Orthorhombic Na3TaNb2O9 from first principles

Na3TaNb2O9 was built from K3TaNb2O9 (Cmmm; itself made from KNbO3 by substitution) by replacing K by Na.

The geometry is from PBEsol (VASP, 520 eV cutoff) under symmetry constraints. Single-point runs followed with the hybrid HSE06@PBE (GPAW). Values from the machine-learned potential SevenNet-0 follow a separate relaxation.

Computing times, on virtual CPUs of a shared server
Method | k-points | One run
PBEsol (VASP) | 5×5×6 | not given
HSE06@PBE (GPAW) | 3×3×3 | 8.5 min on 4 CPUs
SevenNet-0 | n/a | under 1 s on 1 CPU
One run is the wall time to compute the 15-atom cell from scratch, at fixed geometry with those k-points, plus any analysis of its bands, orbitals and charges, which differs between methods.

A machine-learned potential finds that this structure, once disturbed, distorts and gains at least 8 meV per atom. The HSE06@PBE k-mesh misses a band edge, which was reached by a step of 0.63 eV along the PBEsol bands.

The crystal is orthorhombic (Cmmm). Its primitive cell in extended XYZ format, in Å:
15
Lattice="7.0565 5.2925 0 -8.8207 -0.0002 0 0 0 3.9446" pbc="T T T"
O -4.41 0 1.972
O 1.775 3.532 0
O 3.528 2.646 1.972
O 0.883 1.767 1.972
O 0 0 0
O 0.002 4.408 1.972
O -2.647 3.525 1.972
O -3.539 1.761 0
O -1.767 0.884 1.972
Na 4.384 4.402 0
Na -6.148 0.891 0
Na -0.882 2.646 0
Nb 1.764 3.528 1.972
Nb -3.528 1.764 1.972
Ta 0 0 1.972

Method | Band gap (eV) | Formation energy (eV/atom) | Volume per atom (Å³)
PBEsol | 1.79 | −2.627 | 12.28
HSE06@PBE | 3.70 | n/a | n/a
SevenNet-0 | n/a | −2.505 | 12.80

In PBEsol the gap is indirect; the valence edge is mainly O p; the conduction edge is mainly Nb d and Ta d.

At 0 K, SevenNet-0 finds it unstable, with imaginary vibration at the zone centre (down to 152i cm⁻¹).